Computed properties of Pd4Ga3Si (R3)

The starting structure is that of Ni4Ga3Si (R3), with Ni replaced by Pd.

How was it computed?
We optimised the atoms and lattice with plane-wave PBE in VASP, keeping the symmetry. For comparison we relaxed it with the machine-learned potential PET-MAD-S 1.6.

Computing times, on virtual CPUs of a shared server
Method | k-points | One run
PBE (VASP) | 7×7×7 | 3.3 min on 1 CPU
PET-MAD-S 1.6 | n/a | under 1 s on 1 CPU
One run is the wall time to compute the 8-atom cell from scratch, at fixed geometry with those k-points, plus any analysis of its bands, orbitals and charges, which differs between methods.

The density of states is a broadened average over interpolated bands, and can be 20% or more from the value at the Fermi level itself.

Where are the atoms?
The crystal is trigonal (R3). Its primitive cell in extended XYZ format, in Å:
8
Lattice="3.5204 2.0325 2.8027 -3.5204 2.0325 2.8027 0 -4.065 2.8027" pbc="T T T"
Si 0 0 7.061
Ga -1.729 0.267 3.227
Ga 1.096 1.364 3.227
Ga 0.633 -1.631 3.227
Pd 0 0 1.104
Pd 1.731 -0.152 5.262
Pd -0.998 -1.423 5.262
Pd -0.734 1.575 5.262

What does the calculation predict?
Formation energy (eV/atom): PBE gives −0.611, PET-MAD-S 1.6 gives −0.629
Volume per atom (Å³): PBE gives 15.04, PET-MAD-S 1.6 gives 14.50
Bulk modulus (GPa): PET-MAD-S 1.6 gives 139
Density of states at E_F (states/eV per atom): PBE gives 0.21

It has no band gap in PBE.

What is known of its stability?
At 0 K, PET-MAD-S 1.6 finds no imaginary vibration in a supercell of 64 atoms.